Computed properties of La2Au3Cu (Pmm2)

The starting structure is a calculated one from the Open Quantum Materials Database.

How was it computed?
r2SCAN: meta-GGA DFT (our DFT code), gave the structure
PBEsol: plane-wave DFT (our DFT code), relaxed for itself

Computing times, on virtual CPUs of a shared AMD EPYC server
Method | k-points | One run
r2SCAN (our DFT code) | 9×8×4 | 1.9 min on 1 CPU
PBEsol (our DFT code) | 9×8×4 | 56 s on 1 CPU
r2SCAN+D3(BJ) (VASP) | 9×8×4 | not given
HSE06 (our DFT code) | 7×7×3 | 2.5 min on 2 CPUs
One run is the wall time to compute the 6-atom cell from scratch, at fixed geometry with those k-points, plus any analysis of its bands, orbitals and charges, which differs between methods.

The plasma energy is the unscreened one, from the bands' slopes on the Fermi surface, which was sampled on a fine grid of its own, and not on the k-mesh. It is not the plasmon's energy, which is shifted by transitions between bands. Among metals that have been measured, Drude fits to optical data mostly come within 10% of such values for simple and noble metals. They are up to about 40% lower for transition metals and their compounds, and lower still for strongly correlated ones. The mean over directions is a root mean square. Spin-orbit coupling can matter with Au: in tests on metals with 5d elements, it lowered the plasma energy by 5% typically and 17% at most. The product ρλ of resistivity and mean free path follows from the Fermi surface alone, which was sampled on a fine grid of its own, and not on the k-mesh. It assumes one mean free path λ for all electrons, and gives neither ρ nor λ by itself. The smaller it is, the less resistivity a thin film's or wire's surfaces add. As a guide to real films it is rough: among metals that have been measured, fits to resistivity against thickness match it for some, and are larger for most, at times tenfold. The mean over directions is a harmonic one. Spin-orbit coupling can matter with Au: in tests on W and Pt, it raised ρλ by 10 to 25%.

Where are the atoms?
The crystal is orthorhombic (Pmm2). Its primitive cell in POSCAR format:
La2Au3Cu
1.0
3.8169 0 0
0 4.5754 0
0 0 8.0869
Cu La Au
1 2 3
Direct
0.5 0 0.3253
0 0 0.0008
0 0.5 0.496
0.5 0 0.6428
0.5 0.5 0.1809
0.5 0.5 0.8376

What does the calculation predict?
Property | Method and value
Formation energy (eV/atom) | r2SCAN gives −0.752, PBEsol gives −0.655
Volume per atom (Å³) | r2SCAN gives 23.54, PBEsol gives 22.61
Drude plasma energy (mean over directions), in eV | r2SCAN gives 4.67, PBEsol gives 4.69
Resistivity times mean free path, ρλ (mean over directions), in 10⁻¹⁶ Ω m² | r2SCAN gives 13.4, PBEsol gives 12.7

It has no band gap in r2SCAN. It has none in HSE06 either.

What is known of its stability?
At 0 K, PBEsol finds an imaginary vibration in a supercell of 144 atoms, which may only come from too few k-points.